Relaxed structures: MgYSc4

In MgYSc4, one Y atom in 4 was replaced by La or Hf. All runs used one cell of 24 atoms, in which the atoms and the lattice relaxed.

MgYSc4 (P4/mmm), relaxed in r2SCAN:
{"group": "P4/mmm", "cell": {"a": 3.393, "c": 13.463}, "sites": [["Mg", "1d", 0.5, 0.5, 0.5], ["Sc", "2g", 0, 0, 0.3452], ["Sc", "2h", 0.5, 0.5, 0.1834], ["Y", "1a", 0, 0, 0]]}

MgYSc4 (P4/mmm), relaxed in r2SCAN+SOC:
{"group": "P4/mmm", "cell": {"a": 3.393, "c": 13.47}, "sites": [["Mg", "1d", 0.5, 0.5, 0.5], ["Sc", "2g", 0, 0, 0.3452], ["Sc", "2h", 0.5, 0.5, 0.1834], ["Y", "1a", 0, 0, 0]]}

La substituting for Y in MgYSc4 (P4/mmm), 1 in 4, relaxed in r2SCAN:
{"group": "I4/mmm", "cell": {"a": 6.804, "c": 26.906}, "sites": [["La", "2a", 0, 0, 0], ["Mg", "8f", 0.25, 0.25, 0.25], ["Sc", "4e", 0, 0, 0.1732], ["Sc", "4e", 0, 0, 0.3277], ["Sc", "8g", 0, 0.5, 0.1727], ["Sc", "16m", 0.2495, 0.2495, 0.4081], ["Y", "2b", 0, 0, 0.5], ["Y", "4c", 0, 0.5, 0]]}

La substituting for Y in MgYSc4 (P4/mmm), 1 in 4, relaxed in PBEsol:
{"group": "I4/mmm", "cell": {"a": 6.629, "c": 26.985}, "sites": [["La", "2a", 0, 0, 0], ["Mg", "8f", 0.25, 0.25, 0.25], ["Sc", "4e", 0, 0, 0.1705], ["Sc", "4e", 0, 0, 0.3302], ["Sc", "8g", 0, 0.5, 0.1703], ["Sc", "16m", 0.2494, 0.2494, 0.41], ["Y", "2b", 0, 0, 0.5], ["Y", "4c", 0, 0.5, 0]]}

La substituting for Y in MgYSc4 (P4/mmm), 1 in 4, relaxed in r2SCAN+SOC:
{"group": "I4/mmm", "cell": {"a": 6.804, "c": 26.923}, "sites": [["La", "2a", 0, 0, 0], ["Mg", "8f", 0.25, 0.25, 0.25], ["Sc", "4e", 0, 0, 0.1733], ["Sc", "4e", 0, 0, 0.3276], ["Sc", "8g", 0, 0.5, 0.1728], ["Sc", "16m", 0.2495, 0.2495, 0.408], ["Y", "2b", 0, 0, 0.5], ["Y", "4c", 0, 0.5, 0]]}

Hf substituting for Y in MgYSc4 (P4/mmm), 1 in 4, relaxed in r2SCAN:
{"group": "I4/mmm", "cell": {"a": 6.776, "c": 26.432}, "sites": [["Hf", "2a", 0, 0, 0], ["Mg", "8f", 0.25, 0.25, 0.25], ["Sc", "4e", 0, 0, 0.1722], ["Sc", "4e", 0, 0, 0.3303], ["Sc", "8g", 0, 0.5, 0.1711], ["Sc", "16m", 0.2423, 0.2423, 0.0881], ["Y", "2b", 0, 0, 0.5], ["Y", "4c", 0, 0.5, 0]]}

Hf substituting for Y in MgYSc4 (P4/mmm), 1 in 4, relaxed in PBEsol:
{"group": "I4/mmm", "cell": {"a": 6.57, "c": 26.804}, "sites": [["Hf", "2a", 0, 0, 0], ["Mg", "8f", 0.25, 0.25, 0.25], ["Sc", "4e", 0, 0, 0.1693], ["Sc", "4e", 0, 0, 0.332], ["Sc", "8g", 0, 0.5, 0.1685], ["Sc", "16m", 0.244, 0.244, 0.0867], ["Y", "2b", 0, 0, 0.5], ["Y", "4c", 0, 0.5, 0]]}

Hf substituting for Y in MgYSc4 (P4/mmm), 1 in 4, relaxed in r2SCAN+SOC:
{"group": "I4/mmm", "cell": {"a": 6.772, "c": 26.469}, "sites": [["Hf", "2a", 0, 0, 0], ["Mg", "8f", 0.25, 0.25, 0.25], ["Sc", "4e", 0, 0, 0.1722], ["Sc", "4e", 0, 0, 0.3302], ["Sc", "8g", 0, 0.5, 0.1711], ["Sc", "16m", 0.2422, 0.2422, 0.0881], ["Y", "2b", 0, 0, 0.5], ["Y", "4c", 0, 0.5, 0]]}
